Relaxed structures: YCuO2

Superlattices of YCuO2 and LaCuO2 were built with (0001) interfaces. Each has n planes of Y and then n of La, and n was varied. Each stands free: its atoms and lattice relaxed, so the two kinds of layer share one in-plane lattice. The two pure crystals are given unstrained, in the same structure.

LaYCu2O4 (P-3m1), 1 + 1 superlattice, relaxed in HSE06 (VASP):
{"group": "P-3m1", "cell": {"a": 3.68, "c": 11.414}, "sites": [["Cu", "2d", "1/3", "2/3", 0.7433], ["La", "1a", 0, 0, 0], ["O", "2d", "1/3", "2/3", 0.584], ["O", "2d", "1/3", "2/3", 0.9027], ["Y", "1b", 0, 0, 0.5]]}

LaYCu2O4 (P-3m1), 1 + 1 superlattice, relaxed in PBEsol (Quantum ESPRESSO):
{"group": "P-3m1", "cell": {"a": 3.673, "c": 11.241}, "sites": [["Cu", "2d", "1/3", "2/3", 0.743], ["La", "1a", 0, 0, 0], ["O", "2d", "1/3", "2/3", 0.5832], ["O", "2d", "1/3", "2/3", 0.9028], ["Y", "1b", 0, 0, 0.5]]}

LaYCu2O4 (P-3m1), 1 + 1 superlattice, relaxed in r2SCAN (VASP):
{"group": "P-3m1", "cell": {"a": 3.691, "c": 11.353}, "sites": [["Cu", "2d", "1/3", "2/3", 0.7431], ["La", "1a", 0, 0, 0], ["O", "2d", "1/3", "2/3", 0.5838], ["O", "2d", "1/3", "2/3", 0.9024], ["Y", "1b", 0, 0, 0.5]]}

LaYCu2O4 (P-6m2), 2 + 2 superlattice, relaxed in PBEsol (Quantum ESPRESSO):
{"group": "P-6m2", "cell": {"a": 3.673, "c": 22.483}, "sites": [["Cu", "1e", "2/3", "1/3", 0], ["Cu", "1f", "2/3", "1/3", 0.5], ["Cu", "2h", "1/3", "2/3", 0.2569], ["La", "2g", 0, 0, 0.1284], ["O", "2h", "1/3", "2/3", 0.177], ["O", "2h", "1/3", "2/3", 0.3368], ["O", "2i", "2/3", "1/3", 0.0799], ["O", "2i", "2/3", "1/3", 0.42], ["Y", "2g", 0, 0, 0.3784]]}

LaYCu2O4 (P-6m2), 2 + 2 superlattice, relaxed in r2SCAN (VASP):
{"group": "P-6m2", "cell": {"a": 3.69, "c": 22.708}, "sites": [["Cu", "1e", "2/3", "1/3", 0], ["Cu", "1f", "2/3", "1/3", 0.5], ["Cu", "2h", "1/3", "2/3", 0.2568], ["La", "2g", 0, 0, 0.1284], ["O", "2h", "1/3", "2/3", 0.1771], ["O", "2h", "1/3", "2/3", 0.3364], ["O", "2i", "2/3", "1/3", 0.0796], ["O", "2i", "2/3", "1/3", 0.4203], ["Y", "2g", 0, 0, 0.3784]]}
